Crystal record: NbV4Rh5 (P4/mmm)

The starting structure is a calculated one from the Alexandria database (agm006121492).

Method
We optimised the atoms and lattice with plane-wave r2SCAN in VASP, keeping the symmetry. For comparison we relaxed it with the machine-learned potential MACE-MPA-0.

Computing times, on virtual CPUs of a shared Intel Xeon server
Method | k-points | One run
r2SCAN (VASP) | 12×12×2 | not given
r2SCAN (GPAW) | 12×12×2 | 3.7 min on 8 CPUs
MACE-MPA-0 | n/a | under 1 s on 1 CPU
One run is the wall time to compute the 10-atom cell from scratch, at fixed geometry with those k-points, plus any analysis of its bands, orbitals and charges, which differs between methods.

The density of states is a broadened average over interpolated bands, and can be 20% or more from the value at the Fermi level itself.

Structure
The crystal is tetragonal (P4/mmm). Its primitive cell in extended XYZ format, in Å:
10
Lattice="2.7499 0 0 0 0 -2.7499 0 18.3539 0" pbc="T T T"
V 0 3.774 0
V 0 14.58 0
V 0 7.378 0
V 0 10.976 0
Nb 0 0 0
Rh 1.375 9.177 -1.375
Rh 1.375 2.046 -1.375
Rh 1.375 16.308 -1.375
Rh 1.375 5.577 -1.375
Rh 1.375 12.777 -1.375

Properties
Method | Formation energy (eV/atom) | Volume per atom (Å³) | Bulk modulus (GPa) | Density of states at E_F (states/eV per atom)
r2SCAN | −0.411 | 13.88 | n/a | 1.03
MACE-MPA-0 | −0.378 | 14.18 | 218 | n/a

It has no band gap in r2SCAN, and the states at the Fermi level are mainly V d and Rh d.

Stability
At 0 K, MACE-MPA-0 finds no imaginary vibration in a supercell of 40 atoms.